Relaxed structures: Ga2SeS

Biaxial strain was applied to Ga2SeS in the (0001) plane. Positive strain is tensile. Indices refer to the conventional cell of the ordered crystal (R3m). The atoms and the rest of the lattice relaxed, so that the only stress is the imposed one.

Ga2SeS (R3m), relaxed in r2SCAN+D4 (VASP):
{"group": "R3m", "cell": {"a": 3.668, "c": 23.752}, "sites": [["Ga", "3a", 0, 0, 0.0528], ["Ga", "3a", 0, 0, 0.9504], ["S", "3a", 0, 0, 0.4294], ["Se", "3a", 0, 0, 0.2334]]}

Ga2SeS (R3m), -1% biaxial strain in the (0001) plane, relaxed in r2SCAN+D3(BJ) (VASP):
{"group": "R3m", "cell": {"a": 3.63, "c": 23.805}, "sites": [["Ga", "3a", 0, 0, 0.0526], ["Ga", "3a", 0, 0, 0.9505], ["S", "3a", 0, 0, 0.43], ["Se", "3a", 0, 0, 0.233]]}

Ga2SeS (R3m), -1% biaxial strain in the (0001) plane, relaxed in rev-vdW-DF2 (VASP):
{"group": "R3m", "cell": {"a": 3.661, "c": 23.783}, "sites": [["Ga", "3a", 0, 0, 0.053], ["Ga", "3a", 0, 0, 0.9501], ["S", "3a", 0, 0, 0.4314], ["Se", "3a", 0, 0, 0.2316]]}

Ga2SeS (R3m), -1% biaxial strain in the (0001) plane, relaxed in r2SCAN+D4 (VASP):
{"group": "R3m", "cell": {"a": 3.631, "c": 23.932}, "sites": [["Ga", "3a", 0, 0, 0.0523], ["Ga", "3a", 0, 0, 0.9507], ["S", "3a", 0, 0, 0.4295], ["Se", "3a", 0, 0, 0.2335]]}

Ga2SeS (R3m), +1% biaxial strain in the (0001) plane, relaxed in r2SCAN+D3(BJ) (VASP):
{"group": "R3m", "cell": {"a": 3.704, "c": 23.504}, "sites": [["Ga", "3a", 0, 0, 0.0502], ["Ga", "3a", 0, 0, 0.9467], ["S", "3a", 0, 0, 0.5702], ["Se", "3a", 0, 0, 0.7668]]}

Ga2SeS (R3m), +1% biaxial strain in the (0001) plane, relaxed in rev-vdW-DF2 (VASP):
{"group": "R3m", "cell": {"a": 3.735, "c": 23.492}, "sites": [["Ga", "3a", 0, 0, 0.0538], ["Ga", "3a", 0, 0, 0.9494], ["S", "3a", 0, 0, 0.4312], ["Se", "3a", 0, 0, 0.2317]]}

Ga2SeS (R3m), +1% biaxial strain in the (0001) plane, relaxed in r2SCAN+D4 (VASP):
{"group": "R3m", "cell": {"a": 3.704, "c": 23.655}, "sites": [["Ga", "3a", 0, 0, 0.053], ["Ga", "3a", 0, 0, 0.9501], ["S", "3a", 0, 0, 0.4292], ["Se", "3a", 0, 0, 0.2337]]}

Ga2SeS (R3m), +2% biaxial strain in the (0001) plane, relaxed in r2SCAN+D3(BJ) (VASP) (doubtful):
{"group": "R3m", "cell": {"a": 3.74, "c": 23.379}, "sites": [["Ga", "3a", 0, 0, 0.0536], ["Ga", "3a", 0, 0, 0.9495], ["S", "3a", 0, 0, 0.4296], ["Se", "3a", 0, 0, 0.2333]]}

Ga2SeS (R3m), +2% biaxial strain in the (0001) plane, relaxed in rev-vdW-DF2 (VASP):
{"group": "R3m", "cell": {"a": 3.772, "c": 23.322}, "sites": [["Ga", "3a", 0, 0, 0.0542], ["Ga", "3a", 0, 0, 0.949], ["S", "3a", 0, 0, 0.4312], ["Se", "3a", 0, 0, 0.2317]]}

Ga2SeS (R3m), +2% biaxial strain in the (0001) plane, relaxed in LDA (GPAW):
{"group": "R3m", "cell": {"a": 3.714, "c": 22.735}, "sites": [["Ga", "3a", 0, 0, 0.0516], ["Ga", "3a", 0, 0, 0.9454], ["S", "3a", 0, 0, 0.5673], ["Se", "3a", 0, 0, 0.7697]]}

Ga2SeS (R3m), +2% biaxial strain in the (0001) plane, relaxed in r2SCAN+D4 (VASP):
{"group": "R3m", "cell": {"a": 3.741, "c": 23.507}, "sites": [["Ga", "3a", 0, 0, 0.0502], ["Ga", "3a", 0, 0, 0.9467], ["S", "3a", 0, 0, 0.5709], ["Se", "3a", 0, 0, 0.7662]]}

Ga2SeS (R3m), +2% biaxial strain in the (0001) plane, other dimensions held, relaxed in r2SCAN+D3(BJ) (VASP):
{"group": "R3m", "cell": {"a": 3.74, "c": 23.633}, "sites": [["Ga", "3a", 0, 0, 0.0531], ["Ga", "3a", 0, 0, 0.9499], ["S", "3a", 0, 0, 0.4287], ["Se", "3a", 0, 0, 0.2342]]}

Ga2SeS (R3m), +2% biaxial strain in the (0001) plane, other dimensions held, relaxed in rev-vdW-DF2 (VASP):
{"group": "R3m", "cell": {"a": 3.772, "c": 23.649}, "sites": [["Ga", "3a", 0, 0, 0.0536], ["Ga", "3a", 0, 0, 0.9496], ["S", "3a", 0, 0, 0.4301], ["Se", "3a", 0, 0, 0.2328]]}

Ga2SeS (R3m), +2% biaxial strain in the (0001) plane, other dimensions held, relaxed in r2SCAN+D4 (VASP):
{"group": "R3m", "cell": {"a": 3.741, "c": 23.803}, "sites": [["Ga", "3a", 0, 0, 0.0496], ["Ga", "3a", 0, 0, 0.9473], ["S", "3a", 0, 0, 0.5719], ["Se", "3a", 0, 0, 0.7651]]}
